Crystal record: CsNa7Mn2O6 (C2/m)

The starting structure is that of RbNa7Co2O6 (C2/m), with Co replaced by Mn, and Rb replaced by Cs.

VASP relaxed the atoms and the lattice in PBE+U, with PBE PAW potentials (O, Na_pv, Mn_pv, Cs_sv), a 520 eV cutoff, Gaussian smearing of 0.05 eV, U = 3.9 eV on Mn d and 6×6×2 k-points along the computed cell's own vectors. r2SCAN was run once at that geometry, with no U, from the same starting spins. The spins are collinear and spin–orbit coupling is left out, so no moment has an orbital part. An atom's moment is the part within a sphere round it, so the atoms' moments needn't add up to the cell's. In a test, such moments on V to Ni lay typically 0.2 to 0.4 μB from measured ordered moments. In a test, a search of spin orders like the one below ended with antiparallel spins for three in four known antiferromagnets, and with parallel ones for seven in eight ferromagnets.

Computing times, on virtual CPUs of a shared server
Method | k-points | Work | Runs | Total CPU time
PBE+U (VASP) | 6×6×2 | 1 cell of 16 atoms, relaxed | 5 | 89 min
r2SCAN (VASP) | 6×6×2 | 1 cell of 16 atoms, fixed geometry | 1 | 38 min
A total includes any relaxation, mostly from another method's geometry, and further runs for band edges, spin states, other properties or references, whose cells and meshes can differ.

The PBE+U formation energy is against the pure elements, each relaxed by the same method but with no U on Mn. It includes the fitted corrections of Wang et al. (2021) that the Materials Project uses: −0.687 eV for each O and −1.668 eV for each Mn. In a test on known compounds, such values lay typically 0.05 eV per atom from measured enthalpies, and over 0.18 in one case of ten. It doesn't show whether the crystal is stable against other compounds.

Net spin moment of the 16-atom cell: PBE+U gives 0.00 μB, r2SCAN gives 0.00 μB
Formation energy: PBE+U gives −1.580 eV/atom
Volume: PBE+U gives 17.51 Å³ per atom

In PBE+U the state given has antiparallel spins that cancel, and a gap at the computed k-points. Its spins started with sizes of 5 μB on Mn. The crystal was first relaxed from a start with parallel spins, and one other pattern of signs was then tried at that geometry. That lay 4 meV per atom of Mn below the first state, so it was relaxed in its turn and is the one given. The first had parallel spins, with a net moment of 10.00 μB for this cell. So small a difference leaves the true order open. The relaxation kept the symmetry of the atoms and their starting spins. Any distortions of under 0.02 Å were then averaged out.

The crystal is monoclinic (C2/m). Its 16-atom cell in fractional coordinates:
a, b, c = 6.127, 6.127, 11.254 Å; α, β, γ = 90.6°, 90.6°, 41.53°
O 0.4065 0.4065 0.767
O 0.329 0.329 0.1018
O 0.671 0.671 0.8982
O 0.3149 0.3149 0.392
O 0.5935 0.5935 0.233
O 0.6851 0.6851 0.608
Na 0.1642 0.1642 0.2273
Na 0.2751 0.2751 0.5982
Na 0.7567 0.7567 0.0877
Na 0.7249 0.7249 0.4018
Na 0.8358 0.8358 0.7727
Na 0.2433 0.2433 0.9123
Na 0.5 0.5 0
Mn 0.4228 0.4228 0.255
Mn 0.5772 0.5772 0.745
Cs 0 0 0.5

Spin moments in μB, in the same order of atoms:
PBE+U: −0.03 0.06 −0.06 0.02 0.03 −0.02 0.00 0.00 0.00 0.00 0.00 0.00 0.00 4.44 −4.44 0.00
r2SCAN: −0.06 0.10 −0.10 0.06 0.06 −0.06 0.00 0.00 0.00 0.00 0.00 0.00 0.00 4.28 −4.28 0.00